Relaxed structures: RbMnAs

One point defect at a time was put into RbMnAs: As vacancy; Mn-on-As antisite. The perfect cell has 24 atoms. Its lattice was held, and the atoms relaxed.

A neutral As vacancy in RbMnAs (P4/nmm), 24-atom cell, spin-polarized, relaxed in PBEsol (doubtful: this method may have relaxed the cell to another structure than the given one):
23
Lattice="0 8.1185 0 -8.1185 0 0 4.0593 4.0593 11.3349" pbc="T T T"
Mn -2.03 1.993 0.034
Mn -2.03 6.125 0.034
As -4.075 2.013 1.386
As 0.016 2.013 1.386
As -4.075 6.105 1.386
As 0.016 6.105 1.386
Rb -6.089 4.059 3.207
Rb -2.03 4.059 3.174
Rb -6.089 8.119 3.238
Rb -2.03 8.119 3.238
Rb -4.065 6.099 8.146
Rb 0.006 6.099 8.146
Rb -4.065 10.138 8.146
Rb 0.006 10.138 8.146
As -2.03 4.059 9.909
As 2.03 4.059 9.923
As -2.03 8.119 9.95
Mn -4.04 4.059 11.31
Mn -0.019 4.059 11.31
Mn -2.03 6.072 11.321
Mn 0.055 8.119 11.322
Mn 4.005 8.119 11.322
Mn -2.03 10.165 11.321

A neutral Mn-on-As antisite in RbMnAs (P4/nmm), 24-atom cell, spin-polarized, relaxed in PBEsol (doubtful: this method may have relaxed the cell to another structure than the given one):
24
Lattice="0 8.1185 0 -8.1185 0 0 4.0593 4.0593 11.3349" pbc="T T T"
Mn -6.089 2.017 0.021
Mn -6.089 6.102 0.021
Mn -8.113 8.119 0.004
Mn -4.065 8.119 0.004
As -4.034 2.022 1.373
As -0.025 2.022 1.373
As -4.034 6.097 1.373
As -0.025 6.097 1.373
Rb -6.089 4.059 3.16
Rb -2.03 4.059 3.183
Rb -6.089 8.119 3.202
Rb -2.03 8.119 3.204
Rb -4.027 6.067 8.129
Rb -0.032 6.067 8.129
Rb -4.027 10.17 8.129
Rb -0.032 10.17 8.129
As -2.03 4.059 9.956
As 2.03 4.059 9.998
As -2.03 8.119 9.992
Mn 2.03 8.119 10.114
Mn 2.03 6.208 11.261
Mn 0.041 8.119 11.314
Mn 4.019 8.119 11.314
Mn 2.03 10.029 11.261
